Crystal record: V2Ag5O6 (P-31m)

The starting structure is that of Ag5Pb2O6 (P31m), with Pb replaced by V.

VASP relaxed the atoms and the lattice in PBE+U, with PBE PAW potentials (O, V_pv, Ag), a 520 eV cutoff, Gaussian smearing of 0.05 eV, U = 3.25 eV on V d and 5×5×4 k-points along the computed cell's own vectors. r2SCAN was run once at that geometry, with no U, from the same starting spins. The spins are collinear and spin–orbit coupling is left out, so no moment has an orbital part. An atom's moment is the part within a sphere round it, so the atoms' moments needn't add up to the cell's. In a test, such moments on V to Ni lay typically 0.2 to 0.4 μB from measured ordered moments. In a test, a search of spin orders like the one below ended with antiparallel spins for three in four known antiferromagnets, and with parallel ones for seven in eight ferromagnets.

Computing times, on virtual CPUs of a shared server
Method | k-points | Work | Runs | Total CPU time
PBE+U (VASP) | 5×5×4 | 1 cell of 13 atoms, relaxed | 7 | 1.8 h
r2SCAN (VASP) | 5×5×4 | 1 cell of 13 atoms, fixed geometry | 1 | 11 min
A total includes any relaxation, mostly from another method's geometry, and further runs for band edges, spin states, other properties or references, whose cells and meshes can differ.

In a metal, r2SCAN tends to overstate moments. The PBE+U formation energy is against the pure elements, each relaxed by the same method but with no U on V. It includes the fitted corrections of Wang et al. (2021) that the Materials Project uses: −0.687 eV for each O and −1.700 eV for each V. In a test on known compounds, such values lay typically 0.05 eV per atom from measured enthalpies, and over 0.18 in one case of ten. It doesn't show whether the crystal is stable against other compounds.

The crystal is trigonal (P-31m). Its 13-atom cell in POSCAR format:
V2Ag5O6
1.0
5.4945 0 0
-2.7472 4.7584 0
0 0 6.5634
O V Ag
6 2 5
Direct
0 0.5862 0.1856
0.4138 0 0.8517
0.5862 0 0.1856
0.4138 0.4138 0.1856
0 0.4138 0.8517
0.5862 0.5862 0.8517
0.3333 0.6667 0.0186
0.6667 0.3333 0.0186
0.5 0 0.5186
0 0 0.3119
0.5 0.5 0.5186
0 0.5 0.5186
0 0 0.7254

Spin moments in μB, in the same order of atoms:
PBE+U: −0.04 −0.04 −0.04 −0.04 −0.04 −0.04 1.06 1.06 0.00 −0.01 0.00 0.00 −0.01
r2SCAN: −0.05 −0.05 −0.05 −0.05 −0.05 −0.05 1.05 1.05 0.01 −0.01 0.01 0.01 −0.01

Property | Method and value
Net spin moment of the 13-atom cell | PBE+U gives 1.90 μB, r2SCAN gives 1.89 μB
Formation energy | PBE+U gives −1.254 eV/atom
Volume | PBE+U gives 13.20 Å³ per atom

In PBE+U the state given has parallel spins, and no gap or one of under 0.1 eV. Its spins started with sizes of 3 μB on V. The crystal was first relaxed from a start with parallel spins, and two other patterns of signs were then tried at that geometry. The first state is the one given. The nearest other had antiparallel spins that cancel, and lay 17 meV per atom of V above it. An order that wasn't tried may lie lower. The relaxation kept the symmetry of the atoms and their starting spins. Any distortions of under 0.02 Å were then averaged out. The crystal started in the space group P31m and ended in P-31m.